Relaxed structures: Ti2GaC

Superlattices of Ti2GaC and Ti2AlC were built with (0001) interfaces. Each has n planes of Ga and then n of Al, and n was varied. Indices refer to the conventional cell of the ordered crystal (P63/mmc). Each stands free: its atoms and lattice relaxed, so the two kinds of layer share one in-plane lattice. The two pure crystals are given unstrained, in the same structure.

Ti4AlGaC2 (P-6m2), 1 + 1 superlattice, relaxed in PBEsol (VASP):
{"group": "P-6m2", "cell": {"a": 3.042, "c": 13.47}, "sites": [["Al", "1e", "2/3", "1/3", 0], ["C", "2g", 0, 0, 0.2531], ["Ga", "1d", "1/3", "2/3", 0.5], ["Ti", "2h", "1/3", "2/3", 0.1685], ["Ti", "2i", "2/3", "1/3", 0.3372]]}
